Relaxed structures: WMoC

Films of WMoC with (11-20) faces were cut to different thicknesses. Each has the bulk's composition, and bare surfaces. The in-plane lattice was held at the bulk's, and all atoms relaxed.

WMoC (R3m), relaxed in PBE (GPAW):
{"group": "R3m", "cell": {"a": 2.982, "c": 14.589}, "sites": [["C", "3a", 0, 0, 0.9997], ["Mo", "3a", 0, 0, 0.248], ["W", "3a", 0, 0, 0.7522]]}

The (11-20) surface of WMoC (R3m), 4.5 Å film, relaxed in PBE (GPAW):
9
Lattice="5.1587 0 0 -1.7233 4.8682 0 0 0 15.9816" pbc="T T F"
C -0.847 2.459 6.405
Mo 2.653 3.472 6.586
W 0.832 1.395 6.727
Mo 3.34 1.196 7.991
W 0.047 3.693 7.991
C 3.354 4.801 7.991
W 0.832 1.395 9.255
Mo 2.653 3.472 9.396
C -0.847 2.459 9.577

The (11-20) surface of WMoC (R3m), 6.0 Å film, relaxed in PBE (GPAW):
12
Lattice="5.1587 0 0 -1.7233 4.8682 0 0 0 17.4724" pbc="T T F"
C 4.295 2.41 6.498
Mo 2.634 3.456 6.524
W 0.886 1.452 6.731
C 3.388 4.836 7.9
Mo 3.394 1.147 8.025
W 0.005 3.738 8.01
Mo 2.532 3.581 9.448
W 0.866 1.304 9.463
C 4.25 2.402 9.572
W 0.025 3.886 10.741
Mo 3.496 1.021 10.948
C 3.434 4.844 10.975

The (11-20) surface of WMoC (R3m), 7.5 Å film, relaxed in PBE (GPAW):
15
Lattice="5.1587 0 0 -1.7233 4.8682 0 0 0 18.9632" pbc="T T F"
C -0.855 2.426 6.448
Mo 2.645 3.498 6.55
W 0.885 1.423 6.729
C 3.4 4.834 7.94
Mo 3.388 1.192 7.996
W 0.029 3.666 8
W 0.837 1.232 9.482
C 4.272 2.447 9.482
Mo 2.53 3.623 9.482
Mo 3.388 1.192 10.967
W 0.029 3.666 10.963
C 3.4 4.834 11.023
W 0.885 1.423 12.234
Mo 2.645 3.498 12.413
C -0.855 2.426 12.515
